Hexagonal RuGe2Al6 from first principles

This crystal was built from RuGa2Al6 (P-62m) by replacing Ga by Ge.

Our DFT code relaxed the cell in r2SCAN, with our DFT code's soft PAW datasets, plane waves to 500 eV, Gaussian smearing of 0.1 eV. A copy was also relaxed with the hybrid HSE06 (our DFT code), PBEsol (our DFT code) and the machine-learned potential PET-OMat-S.

Computing times, on virtual CPUs of a shared AMD EPYC server
Method | k-points | One run
r2SCAN (our DFT code) | 6×6×11 | 56 s on 1 CPU
r2SCAN (VASP) | 6×6×11 | not given
PBEsol (our DFT code) | 6×6×11 | 37 s on 1 CPU
r2SCAN+SOC (our DFT code) | 6×6×11 | 2 min on 1 CPU
TM (VASP) | 6×6×11 | not given
HSE06 (our DFT code) | 6×6×10 | 83 s on 6 CPUs
HSEsol (our DFT code) | 6×6×10 | 89 s on 6 CPUs
PET-OMat-S | n/a | under 1 s on 1 CPU
PBEsol+DMFT (w2dynamics) | 10×6×6 | not given
One run is the wall time to compute the 9-atom cell from scratch, at fixed geometry with those k-points, plus any analysis of its bands, orbitals and charges, which differs between methods. DMFT's k-points and times are for primitive cells, which can have fewer atoms, and one run covers its bands and all the iterations of its loop.

A machine-learned potential finds that this structure, once disturbed, distorts and gains at least 10 meV per atom. HSE06 tends to make a metal's bands too wide and its moments too large, so a GGA is often nearer to measurement. The density of states is a broadened average over interpolated bands, and can be 20% or more from the value at the Fermi level itself.

{"space_group": "P-62m (No. 189)", "abc_angstrom": [6.793, 6.793, 3.696], "angles": [90, 90, 120], "sites": [["Al", "3f", 0, 0.626, 0], ["Al", "3g", 0, 0.2522, 0.5], ["Ge", "2d", 0.3333, 0.6667, 0.5], ["Ru", "1a", 0, 0, 0]]}

Property | Method and value
Formation energy (eV/atom) | r2SCAN gives −0.183, HSE06 gives −0.256, PBEsol gives −0.216, PET-OMat-S gives −0.174
Volume per atom (Å³) | r2SCAN gives 16.41, HSE06 gives 16.39, PBEsol gives 16.33, PET-OMat-S gives 16.72
Bulk modulus (GPa) | PBEsol gives 97, PET-OMat-S gives 82
Density of states at E_F (states/eV per atom) | r2SCAN gives 0.27, HSE06 gives 0.22, PBEsol gives 0.28
Highest phonon at Γ (cm⁻¹) | PBEsol gives 322, PET-OMat-S gives 325

It has no band gap in r2SCAN. It has none in HSE06 or HSEsol either. Dynamical mean-field theory (PBEsol+DMFT in w2dynamics; U = 4.7 eV and J = 0.62 eV on Ru d) describes the paramagnet at 600 K. Such results depend on U and J. The paramagnet is a Fermi liquid. It has a mass enhancement of 1.0 and no large unscreened d moment.

At 0 K, PBEsol finds no imaginary vibration at the zone centre, though PET-OMat-S finds it unstable, with imaginary vibration in a supercell of 72 atoms (down to 122i cm⁻¹).